Relaxed structures: Sb2S3

In Sb2S3, one S atom in 24 (2-fold site) was replaced by As or Se. All runs used one cell of 40 atoms, in which the atoms and the lattice relaxed.

As substituting for S (2-fold site) in Sb2S3 (Pnma), 1 in 24, spin-polarized, relaxed in HSE06+D3 (VASP):
40
Lattice="7.6395 0 0 0 -11.5716 0.0647 -3.8198 0.0628 -11.2575" pbc="T T T"
Sb 3.82 -10.292 -11.147
S 0 -4.277 -10.893
S 3.82 -4.272 -10.896
S 0 -7.998 -10.319
S 3.82 -8.009 -10.277
Sb -1.91 -3.215 -9.621
Sb 1.91 -3.215 -9.621
S -1.925 -10.909 -9.49
S 1.925 -10.909 -9.49
S -1.911 -5.191 -8.091
S 1.911 -5.191 -8.091
Sb -1.876 -8.964 -7.874
Sb 1.876 -8.964 -7.874
S 0 -2.306 -7.313
S 3.82 -2.302 -7.312
S 0 -10.109 -6.678
As 3.82 -10.241 -6.566
Sb 0 -4.557 -6.351
Sb 3.82 -4.554 -6.346
Sb 1.907 -1.212 -5.552
Sb 5.732 -1.212 -5.552
S 1.916 -7.229 -5.292
S 5.724 -7.229 -5.292
S 1.911 -3.459 -4.584
S 5.729 -3.459 -4.584
Sb 0 -8.28 -4.012
Sb 3.82 -8.262 -3.952
S 3.82 -0.563 -3.819
S 0 -0.543 -3.822
S 0 -6.319 -2.493
S 3.82 -6.277 -2.484
Sb 0 -2.523 -2.289
Sb 3.82 -2.541 -2.284
S 1.93 -9.199 -1.77
S 5.71 -9.199 -1.77
S 1.912 -1.47 -1.02
S 5.727 -1.47 -1.02
Sb 1.907 -6.975 -0.732
Sb 5.733 -6.975 -0.732
Sb 3.82 -10.283 -0.048

As substituting for S (2-fold site) in Sb2S3 (Pnma), 1 in 24, spin-polarized, relaxed in rVV10 (our DFT code):
40
Lattice="7.8625 0 0 0 -11.5562 0.0701 -3.9313 0.0678 -11.2993" pbc="T T T"
Sb 3.931 -10.325 -11.173
S 0 -4.255 -10.964
S 3.931 -4.248 -10.969
S 0 -7.972 -10.316
S 3.931 -7.984 -10.264
Sb -1.967 -3.134 -9.679
Sb 1.967 -3.134 -9.679
S -1.98 -10.966 -9.479
S 1.98 -10.966 -9.479
S -1.968 -5.246 -8.172
S 1.968 -5.246 -8.172
Sb -1.932 -8.876 -7.868
Sb 1.932 -8.876 -7.868
S 0 -2.276 -7.39
S 3.931 -2.275 -7.391
S 0 -10.085 -6.671
As 3.931 -10.217 -6.588
Sb 0 -4.598 -6.407
Sb 3.931 -4.598 -6.409
Sb 1.958 -1.164 -5.548
Sb 5.905 -1.164 -5.548
S 1.97 -7.205 -5.325
S 5.892 -7.205 -5.325
S 1.965 -3.48 -4.562
S 5.897 -3.48 -4.562
Sb 0 -8.315 -4.022
Sb 3.931 -8.303 -3.96
S 0 -0.467 -3.8
S 3.931 -0.492 -3.796
S 0 -6.237 -2.524
S 3.931 -6.198 -2.51
Sb 0 -2.584 -2.285
Sb 3.931 -2.6 -2.283
S 1.982 -9.216 -1.819
S 5.881 -9.216 -1.819
S 1.967 -1.472 -1.004
S 5.895 -1.472 -1.004
Sb 1.964 -6.928 -0.738
Sb 5.899 -6.928 -0.738
Sb 3.931 -10.344 0.019

As substituting for S (2-fold site) in Sb2S3 (Pnma), 1 in 24, spin-polarized, relaxed in r2SCAN+D3(BJ) (our DFT code):
40
Lattice="7.6881 0 0 0 -11.4927 0.0693 -3.844 0.0671 -11.2095" pbc="T T T"
Sb 3.844 -10.237 -11.094
S 0 -4.232 -10.853
S 3.844 -4.226 -10.858
S 0 -7.925 -10.267
S 3.844 -7.937 -10.227
Sb -1.923 -3.147 -9.593
Sb 1.923 -3.147 -9.593
S -1.938 -10.849 -9.421
S 1.938 -10.849 -9.421
S -1.925 -5.171 -8.085
S 1.925 -5.171 -8.085
Sb -1.889 -8.854 -7.806
Sb 1.889 -8.854 -7.806
S 0 -2.275 -7.292
S 3.844 -2.273 -7.288
S 0 -10.033 -6.638
As 3.844 -10.153 -6.533
Sb 0 -4.548 -6.333
Sb 3.844 -4.547 -6.329
Sb 1.92 -1.18 -5.52
Sb 5.768 -1.18 -5.52
S 1.925 -7.186 -5.269
S 5.763 -7.186 -5.269
S 1.922 -3.448 -4.555
S 5.766 -3.448 -4.555
Sb 0 -8.261 -3.99
Sb 3.844 -8.251 -3.936
S 0 -0.514 -3.779
S 3.844 -0.539 -3.775
S 0 -6.251 -2.506
S 3.844 -6.217 -2.5
Sb 3.844 -2.563 -2.265
Sb 0 -2.542 -2.271
S 1.942 -9.151 -1.778
S 5.746 -9.151 -1.778
S 1.925 -1.468 -1.01
S 5.763 -1.468 -1.01
Sb 1.921 -6.907 -0.735
Sb 5.767 -6.907 -0.735
Sb 3.844 -10.245 -0.01

Se substituting for S (2-fold site) in Sb2S3 (Pnma), 1 in 24, relaxed in HSE06+D3 (VASP):
40
Lattice="7.6374 0 0 0 -11.5862 0.0334 -3.8187 0.0329 -11.2564" pbc="T T T"
S 0 -4.306 -10.901
S 3.819 -4.307 -10.907
S 0 -8.097 -10.259
S 3.819 -8.089 -10.254
Sb -1.91 -3.249 -9.632
Sb 1.91 -3.249 -9.632
S -1.899 -10.989 -9.529
S 1.899 -10.989 -9.529
S -1.912 -5.222 -8.097
S 1.912 -5.222 -8.097
Sb -1.872 -9.031 -7.979
Sb 1.872 -9.031 -7.979
S 0 -2.33 -7.337
S 3.819 -2.328 -7.325
S 0 -10.101 -6.695
Se 3.819 -10.198 -6.611
Sb 0 -4.571 -6.358
Sb 3.819 -4.574 -6.357
Sb 1.91 -1.228 -5.577
Sb 5.728 -1.228 -5.577
S 1.909 -7.204 -5.285
S 5.729 -7.204 -5.285
S 1.907 -3.468 -4.602
S 5.731 -3.468 -4.602
Sb 0 -8.273 -4.02
Sb 3.819 -8.272 -4.024
S 0 -0.552 -3.844
S 3.819 -0.571 -3.845
S 0 -6.314 -2.467
S 3.819 -6.308 -2.457
Sb 0 -2.523 -2.303
Sb 3.819 -2.539 -2.299
S 1.9 -9.22 -1.74
S 5.737 -9.22 -1.74
S 1.913 -1.467 -1.036
S 5.725 -1.467 -1.036
Sb 1.908 -6.989 -0.739
Sb 5.73 -6.989 -0.739
Sb 3.819 -10.369 0.009
Sb 0 -10.338 -0.019

Se substituting for S (2-fold site) in Sb2S3 (Pnma), 1 in 24, relaxed in rVV10 (our DFT code):
40
Lattice="7.8636 0 0 0 -11.5707 0.0345 -3.9318 0.0338 -11.2949" pbc="T T T"
S 0 -4.292 -10.96
S 3.932 -4.291 -10.972
S 0 -8.063 -10.255
S 3.932 -8.055 -10.239
Sb -1.967 -3.175 -9.68
Sb 1.967 -3.175 -9.68
S -1.954 -11.039 -9.518
S 1.954 -11.039 -9.518
S -1.968 -5.281 -8.168
S 1.968 -5.281 -8.168
Sb -1.923 -8.95 -7.992
Sb 1.923 -8.95 -7.992
S 0 -2.301 -7.404
S 3.932 -2.304 -7.395
S 0 -10.086 -6.689
Se 3.932 -10.183 -6.618
Sb 0 -4.614 -6.406
Sb 3.932 -4.62 -6.409
Sb 1.962 -1.178 -5.564
Sb 5.901 -1.178 -5.564
S 1.964 -7.203 -5.33
S 5.9 -7.203 -5.33
S 1.962 -3.488 -4.57
S 5.901 -3.488 -4.57
Sb 0 -8.331 -4.058
Sb 3.932 -8.322 -4.048
S 0 -0.477 -3.815
S 3.932 -0.502 -3.811
S 0 -6.242 -2.519
S 3.932 -6.222 -2.503
Sb 0 -2.582 -2.292
Sb 3.932 -2.602 -2.29
S 1.958 -9.231 -1.79
S 5.905 -9.231 -1.79
S 1.969 -1.471 -1.012
S 5.895 -1.471 -1.012
Sb 1.963 -6.928 -0.769
Sb 5.901 -6.928 -0.769
Sb 0 -10.38 0.023
Sb 3.932 -10.403 0.019

Se substituting for S (2-fold site) in Sb2S3 (Pnma), 1 in 24, relaxed in r2SCAN+D3(BJ) (our DFT code):
40
Lattice="7.6879 0 0 0 -11.5043 0.0327 -3.844 0.032 -11.2229" pbc="T T T"
S 0 -4.265 -10.872
S 3.844 -4.266 -10.881
S 0 -8.027 -10.222
S 3.844 -8.02 -10.212
Sb -1.923 -3.186 -9.612
Sb 1.923 -3.186 -9.612
S -1.911 -10.932 -9.474
S 1.911 -10.932 -9.474
S -1.924 -5.204 -8.1
S 1.924 -5.204 -8.1
Sb -1.883 -8.929 -7.95
Sb 1.883 -8.929 -7.95
S 0 -2.299 -7.322
S 3.844 -2.298 -7.312
S 0 -10.023 -6.669
Se 3.844 -10.114 -6.594
Sb 0 -4.563 -6.348
Sb 3.844 -4.566 -6.348
Sb 1.92 -1.195 -5.55
Sb 5.768 -1.195 -5.55
S 1.921 -7.165 -5.273
S 5.767 -7.165 -5.273
S 1.919 -3.458 -4.579
S 5.769 -3.458 -4.579
Sb 0 -8.257 -4.021
Sb 3.844 -8.255 -4.022
S 0 -0.525 -3.806
S 3.844 -0.545 -3.806
S 0 -6.253 -2.488
S 3.844 -6.243 -2.476
Sb 3.844 -2.557 -2.283
Sb 0 -2.541 -2.287
S 1.914 -9.171 -1.742
S 5.774 -9.171 -1.742
S 1.925 -1.465 -1.027
S 5.763 -1.465 -1.027
Sb 1.92 -6.915 -0.748
Sb 5.768 -6.915 -0.748
Sb 0 -10.292 -0.003
Sb 3.844 -10.318 0.009
